Relaxed structures: IrSnSe

Films of IrSnSe were cut with (001), (010), (100) or (110) faces. Each has the bulk's composition, and bare surfaces. Indices refer to the conventional cell of the ordered crystal (P21/c). The in-plane lattice was held at the bulk's, and all atoms relaxed.

The (001) surface of IrSnSe (P21/c), 8.9 Å film, relaxed in r2SCAN:
18
Lattice="6.3739 0.0001 0 -0.0001 6.4434 0 0 0 20.4511" pbc="T T F"
Se 0.844 4.742 6.73
Sn 2.25 1.281 6.809
Ir 0.009 2.483 7.113
Se 4.085 3.201 7.511
Ir 3.081 5.46 7.646
Sn 5.513 0.063 7.904
Sn 0.867 2.532 9.55
Ir 3.219 3.641 9.911
Se 2.326 5.921 9.85
Ir 0.032 0.201 10.54
Se 5.513 4.365 10.601
Sn 4.054 1.311 10.9
Sn 2.326 3.78 12.546
Ir 6.268 4.825 12.805
Se 0.898 0.642 12.94
Ir 3.196 1.36 13.338
Sn 5.437 2.561 13.642
Se 4.031 5.544 13.721

The (001) surface of IrSnSe (P21/c), 8.9 Å film, relaxed in PBEsol:
18
Lattice="6.3417 0.0001 0 -0.0001 6.4074 0 0 0 20.4511" pbc="T T F"
Sn 2.233 1.26 6.83
Se 0.849 4.705 6.781
Ir 0 2.469 7.119
Se 4.065 3.177 7.515
Ir 3.06 5.408 7.668
Sn 5.478 0.062 7.934
Sn 0.871 2.508 9.557
Ir 3.216 3.627 9.89
Se 2.311 5.892 9.869
Ir 0.045 0.194 10.561
Se 5.482 4.337 10.582
Sn 4.042 1.313 10.894
Sn 2.307 3.759 12.517
Ir 6.231 4.821 12.783
Se 0.894 0.644 12.936
Ir 3.171 1.352 13.331
Sn 5.404 2.561 13.621
Se 4.02 5.523 13.67

The (010) surface of IrSnSe (P21/c), 9.5 Å film, relaxed in r2SCAN:
18
Lattice="6.475 0.0086 0 -2.5438 5.92 0 0 0 21.1278" pbc="T T F"
Sn -1.669 5.274 6.443
Se 3.483 1.985 6.54
Ir 1.251 1.766 7.461
Ir 2.735 4.088 7.598
Se 0.326 3.912 8.082
Sn 5.288 0.846 8.226
Sn 2.111 0.815 9.689
Se 3.649 3.875 9.756
Ir -0.526 4.218 10.533
Ir 4.457 1.711 10.594
Se 0.282 2.053 11.372
Sn 1.82 5.113 11.439
Sn -1.356 5.083 12.902
Se 3.605 2.016 13.046
Ir 1.196 1.841 13.529
Ir 2.68 4.163 13.667
Se 0.448 3.944 14.587
Sn 5.6 0.655 14.685

The (010) surface of IrSnSe (P21/c), 9.5 Å film, relaxed in PBEsol:
18
Lattice="6.4376 0.0001 0 -2.5368 5.8838 0 0 0 21.1278" pbc="T T F"
Se 3.453 1.979 6.541
Sn -1.67 5.234 6.482
Ir 1.23 1.761 7.455
Ir 2.695 4.054 7.607
Se 0.305 3.891 8.106
Sn 5.24 0.837 8.239
Sn 2.095 0.81 9.68
Se 3.615 3.849 9.76
Ir -0.529 4.179 10.52
Ir 4.43 1.706 10.607
Se 0.286 2.035 11.367
Sn 1.805 5.075 11.448
Sn -1.34 5.047 12.889
Se 3.596 1.993 13.021
Ir 1.206 1.83 13.521
Ir 2.67 4.123 13.673
Sn 5.57 0.65 14.646
Se 0.447 3.906 14.587

The (100) surface of IrSnSe (P21/c), 11.8 Å film, relaxed in r2SCAN:
24
Lattice="6.3739 0 0 0 6.475 0 0 0 23.1004" pbc="T T F"
Sn 5.432 2.079 6.694
Sn 4.129 5.316 6.694
Ir 3.17 1.087 7.413
Ir 0.017 4.324 7.413
Se 0.865 0.174 7.526
Se 2.322 3.412 7.526
Se 4.028 0.367 9.546
Se 5.534 3.604 9.546
Ir 3.228 2.7 9.835
Ir 6.333 5.938 9.835
Sn 0.89 1.799 10.699
Sn 2.297 5.037 10.699
Sn 4.077 2.81 12.401
Sn 5.484 6.048 12.401
Ir 0.041 1.909 13.265
Ir 3.146 5.147 13.265
Se 2.347 1.005 13.555
Se 0.841 4.243 13.555
Se 5.509 1.197 15.575
Se 4.052 4.435 15.575
Ir 3.204 0.285 15.688
Ir 6.357 3.523 15.688
Sn 2.246 2.531 16.407
Sn 0.942 5.768 16.407

The (100) surface of IrSnSe (P21/c), 11.8 Å film, relaxed in PBEsol:
24
Lattice="6.3417 0 0 0 6.4376 0 0 0 23.1004" pbc="T T F"
Sn 5.396 2.09 6.721
Sn 4.117 5.309 6.721
Ir 3.137 1.105 7.449
Ir 0.034 4.324 7.449
Se 0.862 0.197 7.559
Se 2.309 3.416 7.559
Se 4.009 0.367 9.566
Se 5.504 3.586 9.566
Ir 3.221 2.691 9.833
Ir 6.292 5.91 9.833
Sn 0.895 1.792 10.708
Sn 2.276 5.011 10.708
Sn 4.066 2.79 12.393
Sn 5.447 6.009 12.393
Ir 0.05 1.892 13.267
Ir 3.121 5.111 13.267
Se 2.333 0.996 13.535
Se 0.838 4.215 13.535
Se 5.48 1.167 15.542
Se 4.033 4.385 15.542
Ir 3.205 0.259 15.652
Ir 6.308 3.477 15.652
Sn 2.225 2.493 16.379
Sn 0.946 5.712 16.379

The (110) surface of IrSnSe (P21/c), 8.6 Å film, relaxed in r2SCAN:
24
Lattice="6.475 0.0058 0 -2.5438 8.699 0 0 0 21.445" pbc="T T F"
Se 3.491 3.736 6.45
Se 0.862 8.173 7.11
Ir -0.829 3.064 7.445
Sn 2.885 6.18 7.686
Ir -1.338 7.486 7.781
Sn 1.703 2.716 8.275
Sn -0.45 5.246 8.636
Ir 2.755 0.478 9.393
Sn 5.032 1.823 9.576
Ir 1.867 5.098 9.846
Se -2.125 8.405 9.788
Se 4.165 4.801 10.654
Se 1.141 7.278 10.791
Ir 3.439 6.981 11.599
Se 0.956 3.669 11.657
Sn 2.818 1.557 11.869
Ir 5.094 2.902 12.052
Sn -0.719 6.827 12.809
Sn 6.146 0.664 13.17
Ir 0.169 4.587 13.664
Sn 2.42 5.899 13.759
Ir 2.204 0.311 14
Se 4.444 3.906 14.335
Se 1.815 8.344 14.995

The (110) surface of IrSnSe (P21/c), 8.6 Å film, relaxed in PBEsol:
24
Lattice="6.4376 0 0 -2.5368 8.6508 0 0 0 21.445" pbc="T T F"
Se 3.514 3.7 6.498
Se 0.876 8.161 7.146
Ir -0.798 3.045 7.455
Sn 2.876 6.167 7.704
Ir -1.325 7.477 7.79
Sn 1.714 2.693 8.3
Sn -0.437 5.242 8.622
Ir 2.748 0.453 9.409
Sn 5.011 1.804 9.578
Se -2.121 8.365 9.808
Ir 1.864 5.069 9.861
Se 4.151 4.772 10.645
Se 1.114 7.233 10.8
Se 0.948 3.639 11.637
Ir 3.4 6.936 11.584
Sn 2.79 1.55 11.867
Ir 5.054 2.901 12.036
Sn -0.736 6.763 12.823
Sn 6.087 0.661 13.145
Ir 0.151 4.528 13.655
Sn 2.389 5.838 13.741
Ir 2.161 0.309 13.99
Se 4.388 3.844 14.299
Se 1.75 8.305 14.947
